Relaxed structures: TiNbCSi

In TiNbCSi, every Ti atom was replaced by Zr or Hf. Each began in the structure of TiNbCSi, and the atoms and the lattice relaxed within its symmetry.

ZrNbCSi (R3m), held on the lattice of TiNbCSi, relaxed in PBE (Quantum ESPRESSO):
{"group": "R3m", "cell": {"a": 3.083, "c": 19.948}, "sites": [["C", "3a", 0, 0, 0.7467], ["Nb", "3a", 0, 0, 0.0197], ["Si", "3a", 0, 0, 0.2535], ["Zr", "3a", 0, 0, 0.48]]}
